Relaxed structures: TiSiO4

The amount of V in TiSiO4 was varied, by putting it in place of one Ti atom in cells of 36 and 24 atoms. In each cell the atoms and the lattice relaxed.

V substituting for Ti in TiSiO4 (I41md), 16.7% V, spin-polarized, relaxed in PBE (VASP):
36
Lattice="-6.2259 0 0 0 -6.2212 0 3.113 3.1106 8.6335" pbc="T T T"
Si 0 -3.111 0.024
Ti -3.113 0 0.03
O -4.325 -3.111 0.115
O -1.901 -3.111 0.115
O 0 -4.329 1.311
O 0 -1.893 1.311
V 0 0 1.443
Si -3.113 -3.111 1.464
O -3.113 -5.008 1.551
O -3.113 -1.213 1.551
O -4.311 -3.111 2.745
O -1.915 -3.111 2.745
Ti 0 -3.111 2.906
Si -3.113 0 2.894
O -5.027 0 2.972
O -1.199 0 2.972
O -3.113 -1.193 4.179
O -3.113 1.193 4.179
Ti -3.113 -3.111 4.335
Si 0 0 4.327
O 0 -4.315 4.431
O 0 -1.906 4.431
O -1.193 0 5.618
O 1.193 0 5.618
Si 0 -3.111 5.79
Ti -3.113 0 5.766
O -1.904 -3.111 5.87
O 1.904 -3.111 5.87
O 0 -1.917 7.068
O 0 1.917 7.068
Si -3.113 -3.111 7.229
Ti 0 0 7.201
O -3.113 -1.205 7.308
O -3.113 1.205 7.308
O -1.926 -3.111 8.511
O 1.926 -3.111 8.511

V substituting for Ti in TiSiO4 (I41md), 25% V, spin-polarized, relaxed in PBE (VASP):
24
Lattice="0 0 5.7584 -6.2157 0 0 0 -6.2084 0" pbc="T T T"
Si 0 -3.104 0.031
Ti -3.108 0 0.026
O -4.32 -3.104 0.117
O -1.896 -3.104 0.117
O 0 -4.32 1.312
O 0 -1.888 1.312
V 0 0 1.441
Si -3.108 -3.104 1.468
O -3.108 -4.996 1.551
O -3.108 -1.212 1.551
O -4.305 -3.104 2.747
O -1.911 -3.104 2.747
Ti 0 -3.104 2.912
Si -3.108 0 2.898
O -5.019 0 2.974
O -1.197 0 2.974
O -3.108 -5.017 4.184
O -3.108 -1.192 4.184
Ti -3.108 -3.104 4.335
Si 0 0 4.337
O 0 -4.305 4.436
O 0 -1.904 4.436
O -5.03 0 5.626
O -1.185 0 5.626
